Relaxed structures: LiSc2NbO6

In LiSc2NbO6, every Li atom was replaced by Na or K. Each began in the structure of LiSc2NbO6, and the atoms and the lattice relaxed within its symmetry.

LiSc2NbO6 (R3), relaxed in HSE06 (VASP):
{"group": "R3", "cell": {"a": 5.278, "c": 14.427}, "sites": [["Li", "3a", 0, 0, 0.9921], ["Nb", "3a", 0, 0, 0.5279], ["O", "9b", 0.0154, 0.3341, 0.1381], ["O", "9b", 0.0539, 0.681, 0.2938], ["Sc", "3a", 0, 0, 0.2336], ["Sc", "3a", 0, 0, 0.7306]]}

LiSc2NbO6 (R3), relaxed in LDA (GPAW):
{"group": "R3", "cell": {"a": 5.204, "c": 14.034}, "sites": [["Li", "3a", 0, 0, 0.0064], ["Nb", "3a", 0, 0, 0.5254], ["O", "9b", 0.0053, 0.3562, 0.801], ["O", "9b", 0.0519, 0.6791, 0.2933], ["Sc", "3a", 0, 0, 0.2344], ["Sc", "3a", 0, 0, 0.7306]]}

NaSc2NbO6 (R3), relaxed in HSE06 (VASP):
{"group": "R3", "cell": {"a": 5.381, "c": 14.489}, "sites": [["Na", "3a", 0, 0, 0.9921], ["Nb", "3a", 0, 0, 0.4726], ["O", "9b", 0.0047, 0.3488, 0.1971], ["O", "9b", 0.0364, 0.6185, 0.0414], ["Sc", "3a", 0, 0, 0.2701], ["Sc", "3a", 0, 0, 0.7701]]}

NaSc2NbO6 (R3), relaxed in PBEsol (VASP):
{"group": "R3", "cell": {"a": 5.372, "c": 14.418}, "sites": [["Na", "3a", 0, 0, 0.008], ["Nb", "3a", 0, 0, 0.527], ["O", "9b", 0.0138, 0.3354, 0.1356], ["O", "9b", 0.0845, 0.7163, 0.2926], ["Sc", "3a", 0, 0, 0.2299], ["Sc", "3a", 0, 0, 0.7303]]}

NaSc2NbO6 (R3), relaxed in r2SCAN (VASP):
{"group": "R3", "cell": {"a": 5.387, "c": 14.474}, "sites": [["Na", "3a", 0, 0, 0.0104], ["Nb", "3a", 0, 0, 0.5267], ["O", "9b", 0.015, 0.3354, 0.1353], ["O", "9b", 0.0809, 0.7115, 0.2921], ["Sc", "3a", 0, 0, 0.2303], ["Sc", "3a", 0, 0, 0.7301]]}

KSc2NbO6 (R3), relaxed in HSE06 (VASP):
{"group": "R3", "cell": {"a": 5.481, "c": 14.794}, "sites": [["K", "3a", 0, 0, 0.9928], ["Nb", "3a", 0, 0, 0.5299], ["O", "9b", 0.0051, 0.3236, 0.4734], ["O", "9b", 0.1325, 0.7685, 0.2932], ["Sc", "3a", 0, 0, 0.2264], ["Sc", "3a", 0, 0, 0.7307]]}

KSc2NbO6 (R3), relaxed in PBEsol (VASP):
{"group": "R3", "cell": {"a": 5.464, "c": 14.715}, "sites": [["K", "3a", 0, 0, 0.0079], ["Nb", "3a", 0, 0, 0.4703], ["O", "9b", 0.0117, 0.3416, 0.1938], ["O", "9b", 0.0289, 0.5624, 0.0392], ["Sc", "3a", 0, 0, 0.2689], ["Sc", "3a", 0, 0, 0.7741]]}

KSc2NbO6 (R3), relaxed in LDA (GPAW):
{"group": "R3", "cell": {"a": 5.392, "c": 14.493}, "sites": [["K", "3a", 0, 0, 0.9928], ["Nb", "3a", 0, 0, 0.5293], ["O", "9b", 0.002, 0.325, 0.4725], ["O", "9b", 0.132, 0.7701, 0.2943], ["Sc", "3a", 0, 0, 0.2257], ["Sc", "3a", 0, 0, 0.7314]]}
